Relaxed structures from a DFT study of Sb on P's site in AlP (F-43m); neutral

They can include metastable forms, forms that only their symmetry keeps from distorting, and reference structures, such as a clean host or a free molecule. Many lattices were held, and may come from another functional.

A supercell with the defect (32 Al, 31 P and 1 Sb atoms), relaxed in r2SCAN:
64
Lattice="0 10.945 0 -10.945 0 0 0 0 10.945" pbc="T T T"
Al -5.466 0 -0.001
Al -2.742 2.737 -0.001
Al 0 5.479 -0.001
Al -8.208 8.203 -0.001
Sb -9.577 1.367 1.369
P -4.105 1.368 1.369
P -6.804 4.141 1.372
P -1.405 4.141 1.365
P -9.577 6.84 1.369
P -4.105 6.84 1.369
P -6.804 9.54 1.365
P -1.405 9.54 1.372
Al -2.742 0 2.736
Al -5.466 2.737 2.736
Al -8.208 5.479 2.736
Al -2.753 5.49 2.739
Al -5.454 8.192 2.739
Al 0 8.203 2.736
Al -0.115 2.852 2.851
Al -8.092 10.83 2.852
P -6.804 1.371 4.142
P -1.405 1.364 4.142
P -9.574 4.141 4.142
P -4.106 4.107 4.108
P -6.838 6.839 4.108
P -1.371 6.841 4.108
P -9.581 9.54 4.142
P -4.104 9.574 4.108
Al 0 0 5.478
Al -8.208 2.737 5.478
Al -2.753 2.74 5.49
Al -5.472 5.473 5.472
Al -0.003 5.49 5.489
Al -8.205 8.192 5.49
Al -2.736 8.209 5.472
Al -5.454 10.942 5.49
P -9.577 1.368 6.841
P -4.105 1.368 6.841
P -6.838 4.107 6.84
P -1.371 4.107 6.842
P -9.577 6.84 6.841
P -4.105 6.84 6.841
P -6.838 9.574 6.842
P -1.371 9.574 6.84
Al -8.208 0 8.202
Al -5.454 2.74 8.191
Al 0 2.737 8.202
Al -8.205 5.491 8.191
Al -2.736 5.473 8.208
Al -5.472 8.209 8.208
Al -0.003 8.192 8.191
Al -2.753 10.942 8.191
P -6.804 1.364 9.541
P -1.405 1.371 9.541
P -9.581 4.141 9.541
P -9.574 9.54 9.541
P -4.104 4.107 9.575
P -6.838 6.841 9.575
P -1.371 6.839 9.575
P -4.106 9.574 9.575
Al -8.092 2.853 10.829
Al -0.115 10.83 10.829
Al -5.455 5.491 10.941
Al -2.753 8.192 10.941

A supercell with the defect (108 Al, 107 P and 1 Sb atoms), relaxed in r2SCAN:
216
Lattice="0 16.4175 0 -16.4175 0 0 0 0 16.4175" pbc="T T T"
Al -10.937 0.001 0.001
Al -2.744 2.735 0.001
Al 0.001 5.481 0.001
Al -13.682 13.673 0.001
Sb -15.05 1.368 1.368
P -9.572 1.368 1.368
P -4.109 1.368 1.368
P -12.27 4.147 1.37
P -6.841 4.106 1.368
P -1.411 4.147 1.367
P -15.049 6.846 1.368
P -9.559 6.858 1.372
P -4.122 6.859 1.364
P -12.312 9.577 1.368
P -6.841 9.577 1.368
P -1.37 9.577 1.368
P -15.049 12.308 1.368
P -9.559 12.295 1.364
P -4.122 12.295 1.372
P -12.27 15.006 1.367
P -6.841 15.048 1.368
P -1.411 15.006 1.37
Al -2.744 0.001 2.735
Al -10.937 2.735 2.735
Al -5.474 2.739 2.739
Al -13.682 5.481 2.735
Al -8.206 5.475 2.738
Al -2.766 5.502 2.739
Al -10.942 8.212 2.738
Al -5.48 8.216 2.74
Al -0.003 8.211 2.739
Al -13.679 10.943 2.739
Al -8.201 10.938 2.74
Al -2.739 10.942 2.738
Al -10.915 13.652 2.739
Al -5.476 13.679 2.738
Al 0.001 13.673 2.735
Al -8.207 16.415 2.739
Al -0.12 2.857 2.856
Al -13.561 16.298 2.856
P -12.27 1.37 4.148
P -6.841 1.368 4.106
P -1.411 1.366 4.147
P -15.048 4.148 4.148
P -9.574 4.106 4.106
P -4.11 4.109 4.109
P -12.311 6.844 4.106
P -6.841 6.843 4.108
P -1.373 6.847 4.109
P -15.049 9.577 4.106
P -9.574 9.576 4.108
P -4.107 9.577 4.108
P -12.308 12.307 4.109
P -6.84 12.311 4.108
P -1.37 12.31 4.106
P -15.051 15.006 4.147
P -9.571 15.045 4.109
P -4.108 15.048 4.106
Al 0.001 0.001 5.481
Al -13.682 2.735 5.481
Al -8.206 2.738 5.475
Al -2.766 2.739 5.502
Al -10.944 5.473 5.473
Al -5.476 5.476 5.476
Al -0.003 5.502 5.502
Al -13.679 8.212 5.475
Al -8.209 8.209 5.475
Al -2.74 8.212 5.476
Al -10.941 10.942 5.476
Al -5.472 10.945 5.475
Al -0.002 10.942 5.475
Al -13.678 13.652 5.502
Al -8.205 13.678 5.476
Al -2.737 13.681 5.473
Al -10.915 16.415 5.502
Al -5.475 16.416 5.475
P -15.049 1.368 6.846
P -12.312 4.106 6.844
P -6.841 4.107 6.843
P -1.373 4.109 6.847
P -9.577 6.841 6.841
P -4.106 6.842 6.843
P -12.31 9.576 6.843
P -6.841 9.577 6.842
P -1.371 9.577 6.843
P -9.575 12.311 6.843
P -4.105 12.313 6.841
P -12.308 15.045 6.847
P -6.84 15.046 6.843
P -1.37 15.048 6.844
P -9.559 1.372 6.859
P -4.122 1.364 6.859
P -15.046 6.859 6.859
P -15.053 12.295 6.859
Al -10.942 2.738 8.212
Al -5.48 2.74 8.216
Al -0.003 2.739 8.211
Al -13.679 5.475 8.212
Al -8.209 5.475 8.209
Al -2.74 5.476 8.212
Al -10.942 8.209 8.209
Al -5.473 8.21 8.21
Al -0.003 8.216 8.216
Al -13.678 10.938 8.216
Al -8.208 10.944 8.21
Al -2.739 10.945 8.209
Al -10.941 13.678 8.212
Al -5.472 13.679 8.209
Al -0.002 13.679 8.212
Al -13.679 16.415 8.211
Al -8.201 16.414 8.216
Al -2.739 16.416 8.212
P -12.312 1.368 9.577
P -6.841 1.368 9.577
P -1.37 1.368 9.577
P -15.049 4.106 9.577
P -9.574 4.107 9.576
P -4.107 4.107 9.577
P -12.31 6.843 9.576
P -6.841 6.842 9.577
P -1.371 6.843 9.577
P -15.049 9.577 9.577
P -9.576 9.577 9.577
P -4.106 9.577 9.577
P -12.31 12.311 9.577
P -6.841 12.312 9.577
P -1.371 12.311 9.576
P -15.049 15.048 9.577
P -9.574 15.046 9.577
P -4.107 15.046 9.576
Al -13.679 2.739 10.943
Al -8.201 2.74 10.937
Al -2.739 2.738 10.942
Al -10.941 5.476 10.941
Al -5.472 5.475 10.945
Al -0.002 5.475 10.942
Al -13.678 8.216 10.937
Al -8.208 8.21 10.944
Al -2.739 8.209 10.945
Al -10.942 10.945 10.945
Al -5.473 10.944 10.944
Al -0.003 10.938 10.937
Al -13.679 13.679 10.942
Al -8.209 13.679 10.945
Al -2.74 13.678 10.941
Al -10.942 16.416 10.942
Al -5.48 16.414 10.937
Al -0.003 16.415 10.943
P -15.049 1.368 12.308
P -9.559 1.364 12.295
P -4.122 1.372 12.295
P -12.308 4.109 12.307
P -6.84 4.107 12.311
P -1.37 4.106 12.31
P -9.575 6.842 12.311
P -4.105 6.841 12.313
P -15.053 6.858 12.295
P -12.31 9.577 12.311
P -6.841 9.577 12.312
P -1.371 9.576 12.311
P -15.046 12.295 12.295
P -9.577 12.313 12.313
P -4.106 12.311 12.311
P -12.311 15.048 12.31
P -6.841 15.046 12.311
P -1.373 15.044 12.307
Al -13.682 0.001 13.673
Al -10.916 2.739 13.652
Al -5.476 2.738 13.678
Al 0.001 2.735 13.673
Al -13.678 5.502 13.652
Al -8.205 5.476 13.677
Al -2.737 5.473 13.681
Al -10.941 8.212 13.677
Al -5.472 8.209 13.679
Al -0.002 8.212 13.678
Al -13.679 10.942 13.678
Al -8.209 10.945 13.679
Al -2.74 10.942 13.677
Al -10.944 13.681 13.681
Al -5.476 13.678 13.677
Al -0.003 13.652 13.652
Al -8.206 16.416 13.678
Al -2.766 16.415 13.652
P -12.27 1.366 15.006
P -6.841 1.368 15.048
P -1.411 1.37 15.006
P -15.051 4.147 15.006
P -9.571 4.109 15.045
P -4.108 4.106 15.048
P -12.308 6.846 15.045
P -6.84 6.843 15.046
P -1.37 6.844 15.048
P -15.049 9.577 15.048
P -9.574 9.577 15.046
P -4.107 9.576 15.046
P -12.312 12.31 15.048
P -6.841 12.311 15.046
P -1.373 12.307 15.045
P -15.048 15.006 15.006
P -9.574 15.048 15.048
P -4.11 15.045 15.045
Al -13.561 2.856 16.297
Al -0.12 16.298 16.297
Al -8.207 2.739 16.415
Al -10.916 5.502 16.415
Al -5.476 5.475 16.416
Al -13.679 8.211 16.415
Al -8.201 8.216 16.414
Al -2.739 8.212 16.416
Al -10.942 10.942 16.416
Al -5.48 10.938 16.414
Al -0.003 10.943 16.415
Al -8.206 13.679 16.416
Al -2.766 13.652 16.415
Al -5.474 16.415 16.415

A supercell with the defect (32 Al, 31 P and 1 Sb atoms), relaxed in HSE06 with r2SCAN's correction to the forces for the k-mesh:
64
Lattice="0 10.9393 0 -10.9393 0 0 0 0 10.9393" pbc="T T T"
Al -5.464 0.001 0
Al -2.74 2.735 0
Al 0.001 5.476 0
Al -8.204 8.199 0
Sb -9.572 1.367 1.368
P -4.103 1.367 1.368
P -6.802 4.137 1.371
P -1.404 4.137 1.365
P -9.572 6.837 1.368
P -4.103 6.837 1.368
P -6.802 9.536 1.365
P -1.404 9.536 1.371
Al -2.74 0.001 2.734
Al -5.464 2.735 2.734
Al -8.204 5.476 2.734
Al -2.751 5.487 2.738
Al -5.452 8.188 2.738
Al 0.001 8.2 2.734
Al -0.111 2.847 2.846
Al -8.092 10.828 2.846
P -6.802 1.37 4.139
P -1.404 1.364 4.138
P -9.569 4.137 4.138
P -4.104 4.104 4.105
P -6.835 6.836 4.105
P -1.37 6.838 4.105
P -9.576 9.536 4.139
P -4.102 9.569 4.105
Al 0.001 0.001 5.475
Al -8.204 2.735 5.475
Al -2.751 2.739 5.486
Al -5.469 5.47 5.469
Al -0.003 5.487 5.486
Al -8.201 8.188 5.486
Al -2.735 8.205 5.469
Al -5.452 10.936 5.486
P -9.572 1.367 6.838
P -4.103 1.367 6.838
P -6.835 4.104 6.837
P -1.37 4.104 6.839
P -9.572 6.837 6.838
P -4.103 6.837 6.838
P -6.835 9.569 6.839
P -1.37 9.569 6.836
Al -8.204 0.001 8.198
Al -5.452 2.739 8.187
Al 0.001 2.735 8.198
Al -8.201 5.487 8.187
Al -2.735 5.47 8.204
Al -5.469 8.205 8.204
Al -0.003 8.188 8.187
Al -2.751 10.936 8.187
P -6.802 1.363 9.537
P -1.404 1.37 9.537
P -9.576 4.137 9.537
P -9.569 9.536 9.537
P -4.102 4.104 9.57
P -6.835 6.838 9.57
P -1.37 6.836 9.57
P -4.104 9.569 9.57
Al -8.092 2.847 10.827
Al -0.112 10.828 10.827
Al -5.452 5.487 10.935
Al -2.751 8.188 10.935

A supercell with the defect (32 Al, 31 P and 1 Sb atoms), relaxed in PBEsol with r2SCAN's correction to the forces for the k-mesh:
64
Lattice="0 10.9427 0 -10.9427 0 0 0 0 10.9427" pbc="T T T"
Al -5.465 0.001 0
Al -2.741 2.736 0
Al 0.001 5.478 0
Al -8.207 8.202 0
Sb -9.575 1.367 1.368
P -4.104 1.367 1.368
P -6.802 4.14 1.373
P -1.406 4.14 1.363
P -9.575 6.839 1.368
P -4.104 6.839 1.368
P -6.802 9.537 1.363
P -1.406 9.537 1.373
Al -2.741 0.001 2.735
Al -5.465 2.736 2.735
Al -8.207 5.477 2.735
Al -2.753 5.49 2.739
Al -5.453 8.19 2.739
Al 0.001 8.202 2.735
Al -0.117 2.853 2.853
Al -8.089 10.825 2.853
P -6.802 1.372 4.141
P -1.406 1.362 4.141
P -9.57 4.14 4.141
P -4.105 4.105 4.106
P -6.837 6.838 4.106
P -1.371 6.84 4.106
P -9.58 9.537 4.141
P -4.103 9.572 4.106
Al 0.001 0.001 5.477
Al -8.207 2.736 5.477
Al -2.753 2.74 5.489
Al -5.471 5.472 5.471
Al -0.003 5.49 5.489
Al -8.203 8.19 5.489
Al -2.735 8.207 5.471
Al -5.453 10.94 5.489
P -9.575 1.367 6.84
P -4.104 1.368 6.84
P -6.837 4.105 6.839
P -1.371 4.105 6.84
P -9.575 6.839 6.84
P -4.104 6.839 6.84
P -6.837 9.572 6.841
P -1.371 9.572 6.839
Al -8.207 0.001 8.201
Al -5.453 2.74 8.189
Al 0.001 2.736 8.201
Al -8.203 5.489 8.189
Al -2.735 5.472 8.206
Al -5.471 8.207 8.206
Al -0.003 8.19 8.189
Al -2.753 10.94 8.189
P -6.802 1.363 9.538
P -1.406 1.372 9.538
P -9.58 4.14 9.538
P -9.571 9.537 9.538
P -4.103 4.105 9.573
P -6.837 6.839 9.573
P -1.371 6.838 9.573
P -4.105 9.572 9.573
Al -8.089 2.854 10.825
Al -0.117 10.826 10.825
Al -5.453 5.489 10.938
Al -2.753 8.19 10.939
